Relaxed structures: Ta8Rh

The outermost plane of Ta on both faces of a (110) film of Ta8Rh was replaced by V, Nb or Mo. The film has 18 atoms in its cell. They relaxed, at the in-plane lattice that an earlier step gave it.

A (110) film of Ta8Rh, about 14 Å thick, relaxed in PBEsol:
18
Lattice="7.0224 0.0008 0 -0.778 3.2119 0 0 0 24.3506" pbc="T T F"
Ta 4.414 1.069 6.545
Ta 1.83 2.144 6.545
Ta 0 0 6.618
Rh -0.389 1.606 8.744
Ta 2.179 0.528 8.759
Ta 4.066 2.685 8.759
Ta 0 0 11.029
Ta 4.443 1.076 11.027
Ta 1.801 2.136 11.027
Ta 2.19 0.53 13.324
Ta -0.389 1.606 13.321
Ta 4.054 2.682 13.324
Rh 0 0 15.606
Ta 4.455 1.079 15.592
Ta 1.79 2.134 15.592
Ta -0.389 1.606 17.732
Ta 2.219 0.538 17.806
Ta 4.025 2.675 17.806

A (110) film of Ta8Rh, about 14 Å thick, relaxed in r2SCAN:
18
Lattice="7.0224 0.0008 0 -0.778 3.2119 0 0 0 24.3506" pbc="T T F"
Ta 0 0 6.546
Ta 4.411 1.069 6.471
Ta 1.833 2.144 6.471
Ta 2.178 0.528 8.716
Rh -0.389 1.606 8.695
Ta 4.066 2.685 8.716
Ta 0 0 11.016
Ta 4.441 1.076 11.013
Ta 1.803 2.137 11.013
Ta 2.192 0.531 13.338
Ta -0.389 1.606 13.334
Ta 4.052 2.682 13.338
Ta 4.455 1.079 15.634
Ta 1.789 2.134 15.634
Rh 0 0 15.656
Ta -0.389 1.606 17.805
Ta 2.222 0.538 17.879
Ta 4.022 2.674 17.879

A (110) film of Ta8Rh, about 14 Å thick, with V for the outermost Ta, spin-polarized, relaxed in PBEsol:
18
Lattice="7.0224 0.0008 0 -0.778 3.2119 0 0 0 24.2608" pbc="T T F"
V 4.275 1.035 6.703
V 1.97 2.177 6.703
V 0 0 6.854
Ta 2.184 0.529 8.688
Rh -0.389 1.606 8.713
Ta 4.06 2.684 8.688
Ta 0 0 10.982
Ta 4.439 1.075 10.987
Ta 1.806 2.138 10.987
Ta 2.195 0.532 13.274
Ta -0.389 1.606 13.279
Ta 4.049 2.681 13.274
Rh 0 0 15.547
Ta 4.449 1.078 15.573
Ta 1.795 2.135 15.573
V -0.389 1.606 17.407
V 2.359 0.571 17.558
V 3.886 2.641 17.558

A (110) film of Ta8Rh, about 14 Å thick, with V for the outermost Ta, spin-polarized, relaxed in r2SCAN (doubtful):
18
Lattice="7.0224 0.0008 0 -0.778 3.2119 0 0 0 24.2608" pbc="T T F"
V 0 0 6.639
V 4.283 1.038 6.621
V 1.961 2.175 6.621
Ta 2.17 0.526 8.628
Ta 4.075 2.687 8.628
Rh -0.389 1.606 8.739
Ta 0 0 10.967
Ta 4.433 1.074 10.97
Ta 1.812 2.139 10.97
Ta 2.201 0.533 13.291
Ta -0.389 1.606 13.294
Ta 4.044 2.68 13.291
Rh 0 0 15.522
Ta 4.464 1.081 15.633
Ta 1.781 2.131 15.633
V 2.35 0.569 17.64
V -0.389 1.606 17.622
V 3.894 2.643 17.64

A (110) film of Ta8Rh, about 14 Å thick, with Nb for the outermost Ta, relaxed in PBEsol:
18
Lattice="7.0224 0.0008 0 -0.778 3.2119 0 0 0 24.2608" pbc="T T F"
Nb 0 0 6.544
Nb 4.423 1.071 6.501
Nb 1.821 2.141 6.501
Ta 2.174 0.527 8.717
Rh -0.389 1.606 8.706
Ta 4.07 2.686 8.717
Ta 0 0 10.983
Ta 4.441 1.076 10.979
Ta 1.803 2.137 10.979
Ta 2.192 0.531 13.282
Ta -0.389 1.606 13.278
Ta 4.052 2.682 13.282
Ta 4.459 1.08 15.544
Ta 1.785 2.133 15.544
Rh 0 0 15.554
Nb -0.389 1.606 17.716
Nb 2.21 0.535 17.76
Nb 4.034 2.677 17.76

A (110) film of Ta8Rh, about 14 Å thick, with Nb for the outermost Ta, relaxed in r2SCAN:
18
Lattice="7.0224 0.0008 0 -0.778 3.2119 0 0 0 24.2608" pbc="T T F"
Nb 4.422 1.071 6.423
Nb 1.822 2.142 6.423
Nb 0 0 6.461
Ta 2.173 0.526 8.675
Rh -0.389 1.606 8.658
Ta 4.071 2.686 8.675
Ta 0 0 10.97
Ta 4.44 1.076 10.964
Ta 1.804 2.137 10.964
Ta 2.193 0.531 13.297
Ta -0.389 1.606 13.291
Ta 4.051 2.682 13.297
Rh 0 0 15.603
Ta 4.46 1.08 15.586
Ta 1.784 2.132 15.586
Nb 2.211 0.536 17.837
Nb -0.389 1.606 17.8
Nb 4.033 2.677 17.837

A (110) film of Ta8Rh, about 14 Å thick, with Mo for the outermost Ta, relaxed in PBEsol:
18
Lattice="7.0224 0.0008 0 -0.778 3.2119 0 0 0 24.2608" pbc="T T F"
Mo 0 0 6.544
Mo 4.58 1.109 6.66
Mo 1.665 2.103 6.66
Ta 2.148 0.52 8.688
Ta 4.097 2.693 8.688
Rh -0.389 1.606 8.766
Ta 0 0 10.983
Ta 4.438 1.075 10.983
Ta 1.806 2.138 10.983
Ta 2.195 0.532 13.277
Ta -0.389 1.606 13.277
Ta 4.049 2.681 13.277
Rh 0 0 15.494
Ta 4.486 1.087 15.573
Ta 1.759 2.126 15.573
Mo 2.054 0.497 17.601
Mo 4.191 2.715 17.601
Mo -0.389 1.606 17.716

A (110) film of Ta8Rh, about 14 Å thick, with Mo for the outermost Ta, relaxed in r2SCAN:
18
Lattice="7.0224 0.0008 0 -0.778 3.2119 0 0 0 24.2608" pbc="T T F"
Mo 0 0 6.459
Mo 4.58 1.11 6.594
Mo 1.664 2.103 6.594
Ta 2.143 0.519 8.642
Ta 4.101 2.694 8.642
Rh -0.389 1.606 8.723
Ta 0 0 10.97
Ta 4.438 1.075 10.969
Ta 1.807 2.138 10.969
Ta 2.196 0.532 13.292
Ta -0.389 1.606 13.291
Ta 4.049 2.681 13.292
Rh 0 0 15.538
Ta 4.49 1.088 15.619
Ta 1.754 2.125 15.619
Mo 2.053 0.497 17.667
Mo 4.191 2.715 17.667
Mo -0.389 1.606 17.801
